Relaxed structures: PdTe

Shear strain was applied to PdTe between [1-100] and [0001]. The strain is the decrease of the right angle between them, in hundredths of a radian. Only the atoms relaxed in the strained cells.

PdTe (P63/mmc), +1.12% shear strain between [1-100] and [0001], relaxed in r2SCAN (VASP):
{"group": "C2/m", "cell": {"a": 7.247, "b": 4.184, "c": 5.741, "beta": 90.64}, "sites": [["Pd", "2a", 0, 0, 0], ["Pd", "2c", 0, 0, 0.5], ["Te", "4i", 0.1666, 0.5, 0.25]]}

PdTe (P63/mmc), +1.12% shear strain between [1-100] and [0001], relaxed in PBEsol (VASP):
{"group": "C2/m", "cell": {"a": 7.204, "b": 4.159, "c": 5.612, "beta": 90.64}, "sites": [["Pd", "2a", 0, 0, 0], ["Pd", "2c", 0, 0, 0.5], ["Te", "4i", 0.1666, 0.5, 0.25]]}

PdTe (P63/mmc), +2.25% shear strain between [1-100] and [0001], relaxed in r2SCAN (VASP):
{"group": "C2/m", "cell": {"a": 7.248, "b": 4.184, "c": 5.741, "beta": 91.29}, "sites": [["Pd", "2a", 0, 0, 0], ["Pd", "2c", 0, 0, 0.5], ["Te", "4i", 0.1664, 0.5, 0.25]]}

PdTe (P63/mmc), +2.25% shear strain between [1-100] and [0001], relaxed in PBEsol (VASP):
{"group": "C2/m", "cell": {"a": 7.205, "b": 4.159, "c": 5.612, "beta": 91.29}, "sites": [["Pd", "2a", 0, 0, 0], ["Pd", "2c", 0, 0, 0.5], ["Te", "4i", 0.1665, 0.5, 0.25]]}

PdTe (P63/mmc), +3.38% shear strain between [1-100] and [0001], relaxed in r2SCAN (VASP):
{"group": "C2/m", "cell": {"a": 7.248, "b": 4.184, "c": 5.741, "beta": 91.94}, "sites": [["Pd", "2a", 0, 0, 0], ["Pd", "2c", 0, 0, 0.5], ["Te", "4i", 0.1661, 0.5, 0.2501]]}

PdTe (P63/mmc), +3.38% shear strain between [1-100] and [0001], relaxed in PBEsol (VASP):
{"group": "C2/m", "cell": {"a": 7.205, "b": 4.159, "c": 5.613, "beta": 91.94}, "sites": [["Pd", "2a", 0, 0, 0], ["Pd", "2c", 0, 0, 0.5], ["Te", "4i", 0.1662, 0.5, 0.2501]]}
